Relaxed structures: Ag6Cu

One point defect at a time was put into Ag6Cu: Cu-on-Ag antisite; N interstitial; Ne interstitial. The perfect cell has 28 atoms. Its lattice was held, and the atoms relaxed.

A neutral Cu-on-Ag antisite in Ag6Cu (R-3), 28-atom cell, relaxed in r2SCAN:
28
Lattice="-7.5655 0 0 3.7827 6.5519 0 3.7827 -2.184 -9.3252" pbc="T T T"
Ag -1.109 -1.24 -9.298
Ag 1.612 -0.343 -9.291
Ag -0.521 1.561 -9.291
Cu 0.005 4.367 -9.322
Ag -2.7 -0.945 -6.994
Cu -0.005 -0.001 -6.989
Ag -2.158 1.869 -6.961
Ag 0.535 2.792 -7.017
Ag 3.262 3.75 -6.951
Ag 5.966 4.716 -6.989
Ag 2.709 0.928 -6.923
Ag -1.647 0.341 -4.695
Ag 1.126 1.215 -4.685
Cu -3.797 2.136 -4.663
Ag 4.322 4.999 -4.693
Cu -4.301 -0.611 -4.63
Ag -1.078 3.181 -4.626
Ag 1.586 4.081 -4.624
Ag -3.289 0.584 -2.418
Ag 2.155 2.525 -2.365
Ag -2.697 3.392 -2.367
Cu -0.013 4.401 -2.38
Ag -5.922 -0.354 -2.344
Ag -0.521 1.561 -2.307
Ag 2.703 5.324 -2.296
Ag 0.514 2.804 -0.028
Ag -1.616 4.693 -0.035
Ag 1.094 5.608 -0.033

A neutral Cu-on-Ag antisite in Ag6Cu (R-3), 28-atom cell, relaxed in PBEsol:
28
Lattice="-7.4805 0 0 3.7402 6.4783 0 3.7402 -2.1594 -9.2231" pbc="T T T"
Ag -1.094 -1.228 -9.201
Ag 1.596 -0.337 -9.193
Ag -0.517 1.544 -9.192
Cu 0.005 4.317 -9.219
Ag -2.669 -0.932 -6.917
Cu -0.004 -0.001 -6.913
Ag 2.677 0.919 -6.854
Ag -2.134 1.849 -6.888
Ag 0.529 2.762 -6.937
Ag 3.223 3.71 -6.88
Ag 5.896 4.661 -6.912
Cu -4.257 -0.606 -4.588
Ag -1.629 0.335 -4.641
Ag 1.111 1.205 -4.632
Cu -3.751 2.125 -4.612
Ag -1.067 3.14 -4.578
Ag 1.57 4.033 -4.576
Ag 4.274 4.942 -4.639
Ag -3.248 0.579 -2.386
Ag -5.855 -0.347 -2.319
Ag -0.516 1.542 -2.284
Ag 2.131 2.493 -2.335
Ag -2.666 3.358 -2.336
Cu -0.01 4.344 -2.343
Ag 2.671 5.261 -2.275
Ag 0.511 2.771 -0.023
Ag -1.599 4.639 -0.03
Ag 1.082 5.546 -0.03

A neutral N interstitial in Ag6Cu (R-3), 28-atom cell, relaxed in r2SCAN:
29
Lattice="-7.5655 0 0 3.7827 6.5519 0 3.7827 -2.184 -9.3252" pbc="T T T"
Ag -1.013 -1.192 -9.261
Ag 1.604 -0.364 -9.25
Ag 4.325 0.552 -9.306
Ag -0.532 1.55 -9.258
Ag 4.851 3.368 -9.324
N 1.253 4.012 -8.357
Ag 5.904 4.662 -6.961
Ag -2.706 -0.912 -6.865
Cu -0.008 -0.048 -6.917
Ag 2.657 0.893 -6.896
Ag -2.227 1.832 -6.916
Ag 0.444 2.623 -6.853
Ag 3.234 3.7 -6.904
Ag 4.265 4.939 -4.651
Ag -4.327 -0.662 -4.556
Ag -1.637 0.326 -4.634
Ag 1.08 1.17 -4.594
Cu -3.817 2.145 -4.622
Ag -1.135 3.108 -4.571
Ag 1.588 3.984 -4.581
Ag -5.97 -0.379 -2.253
Ag -3.28 0.585 -2.319
Ag -0.553 1.556 -2.27
Ag 2.152 2.476 -2.319
Ag -2.739 3.372 -2.341
Cu -0.012 4.305 -2.309
Ag 2.642 5.281 -2.298
Cu -0.209 -0.018 -0.1
Ag -1.528 4.537 -0.075

A neutral N interstitial in Ag6Cu (R-3), 28-atom cell, relaxed in PBEsol:
29
Lattice="-7.4805 0 0 3.7402 6.4783 0 3.7402 -2.1594 -9.2231" pbc="T T T"
Ag -1.007 -1.183 -9.168
Ag 1.586 -0.361 -9.153
Ag 4.277 0.541 -9.201
Ag -0.527 1.537 -9.16
Ag 4.791 3.329 -9.219
N 1.264 3.967 -8.249
Ag 5.844 4.607 -6.886
Ag -2.681 -0.902 -6.795
Cu -0.013 -0.052 -6.844
Ag 2.624 0.885 -6.826
Ag -2.2 1.813 -6.842
Ag 0.441 2.601 -6.782
Ag 3.198 3.662 -6.833
Ag -1.62 0.32 -4.58
Cu -3.773 2.12 -4.572
Ag 4.221 4.884 -4.597
Ag -4.283 -0.653 -4.509
Ag 1.064 1.158 -4.543
Ag -1.123 3.07 -4.524
Ag 1.57 3.942 -4.537
Ag -3.241 0.578 -2.293
Ag 2.125 2.448 -2.293
Ag -2.709 3.335 -2.311
Cu -0.012 4.258 -2.285
Ag 2.612 5.22 -2.275
Ag -5.905 -0.373 -2.225
Ag -0.549 1.538 -2.248
Cu -0.2 -0.019 -0.089
Ag -1.519 4.486 -0.066

A neutral Ne interstitial in Ag6Cu (R-3), 28-atom cell, relaxed in r2SCAN:
29
Lattice="-7.5655 0 0 3.7827 6.5519 0 3.7827 -2.184 -9.3252" pbc="T T T"
Ag 1.653 -0.368 -9.302
Ag 4.294 0.593 -9.289
Ag -0.932 -1.303 -9.156
Ag -0.577 1.418 -9.218
Ne -0.42 4.015 -8.5
Ag -2.599 -0.966 -6.954
Ag 2.692 0.859 -6.973
Cu -0.086 -0.005 -6.924
Ag -2.22 1.86 -6.908
Ag 3.125 3.603 -6.889
Ag 5.595 4.796 -6.805
Ag 0.518 2.547 -6.734
Ag -4.159 -0.657 -4.749
Ag -1.592 0.353 -4.656
Ag 1.148 1.043 -4.57
Cu -3.83 2.095 -4.598
Ag -1.219 3.21 -4.617
Ag 4.095 4.887 -4.594
Ag 1.556 3.89 -4.51
Ag -1.856 5.805 -2.553
Ag -0.651 1.729 -2.43
Ag -3.213 0.518 -2.336
Ag 2.111 2.3 -2.255
Ag -2.88 3.301 -2.31
Cu 0.178 4.257 -2.283
Ag 2.72 5.3 -2.194
Cu 0.642 0.377 -0.877
Ag -1.727 4.645 -0.007
Ag 0.949 5.484 -0.009

A neutral Ne interstitial in Ag6Cu (R-3), 28-atom cell, relaxed in PBEsol:
29
Lattice="-7.4805 0 0 3.7402 6.4783 0 3.7402 -2.1594 -9.2231" pbc="T T T"
Ag 1.655 -0.378 -9.205
Ag 4.25 0.606 -9.199
Ag 2.029 2.436 -9.212
Ag -0.932 -1.287 -9.081
Ag -0.557 1.384 -9.137
Ne -0.486 3.886 -8.378
Ag -2.608 -0.978 -6.9
Cu -0.1 -0.013 -6.857
Ag 2.684 0.855 -6.894
Ag -2.185 1.831 -6.846
Ag 3.11 3.582 -6.816
Ag 0.542 2.513 -6.669
Ag 5.545 4.764 -6.712
Ag -4.129 -0.661 -4.667
Ag -1.578 0.318 -4.621
Cu -3.773 2.077 -4.552
Ag -1.187 3.144 -4.586
Ag 1.139 1.041 -4.533
Ag 1.551 3.863 -4.472
Ag 4.081 4.83 -4.52
Ag -1.867 5.834 -2.477
Ag -0.61 1.675 -2.426
Ag -3.164 0.536 -2.319
Ag -2.786 3.289 -2.278
Cu 0.121 4.216 -2.282
Ag 2.107 2.302 -2.24
Ag 2.682 5.227 -2.175
Cu 0.563 0.371 -0.769
Ag 0.921 5.428 -0.029
